Relaxed structures: Co3Zn2Sn

In Co3Zn2Sn, every Co atom was replaced by Fe, Ni, Ru or Pt. Each began in the structure of Co3Zn2Sn, and the atoms and the lattice relaxed within its symmetry.

Co3Zn2Sn (P-3m1), relaxed in PBEsol (VASP):
{"group": "P-3m1", "cell": {"a": 4.114, "c": 5.071}, "sites": [["Co", "1a", 0, 0, 0], ["Co", "2d", "1/3", "2/3", 0.3303], ["Sn", "1b", 0, 0, 0.5], ["Zn", "2d", "1/3", "2/3", 0.849]]}

Co3Zn2Sn (P-3m1), relaxed in rMS-RPBEl (VASP):
{"group": "P-3m1", "cell": {"a": 4.135, "c": 5.099}, "sites": [["Co", "1a", 0, 0, 0], ["Co", "2d", "1/3", "2/3", 0.3317], ["Sn", "1b", 0, 0, 0.5], ["Zn", "2d", "1/3", "2/3", 0.8497]]}

Pt3Zn2Sn (P-3m1), unstable to distortion according to a learned potential, relaxed in r2SCAN (VASP):
{"group": "P-3m1", "cell": {"a": 4.398, "c": 5.603}, "sites": [["Pt", "1a", 0, 0, 0], ["Pt", "2d", "1/3", "2/3", 0.3065], ["Sn", "1b", 0, 0, 0.5], ["Zn", "2d", "1/3", "2/3", 0.8421]]}

Pt3Zn2Sn (P-3m1), unstable to distortion according to a learned potential, relaxed in rMS-RPBEl (VASP):
{"group": "P-3m1", "cell": {"a": 4.402, "c": 5.519}, "sites": [["Pt", "1a", 0, 0, 0], ["Pt", "2d", "1/3", "2/3", 0.3125], ["Sn", "1b", 0, 0, 0.5], ["Zn", "2d", "1/3", "2/3", 0.8393]]}

Pt3Zn2Sn (P-3m1), held on the lattice of Co3Zn2Sn, relaxed in PBEsol (VASP):
{"group": "P-3m1", "cell": {"a": 4.114, "c": 5.071}, "sites": [["Pt", "1a", 0, 0, 0], ["Pt", "2d", "1/3", "2/3", 0.3106], ["Sn", "1b", 0, 0, 0.5], ["Zn", "2d", "1/3", "2/3", 0.828]]}
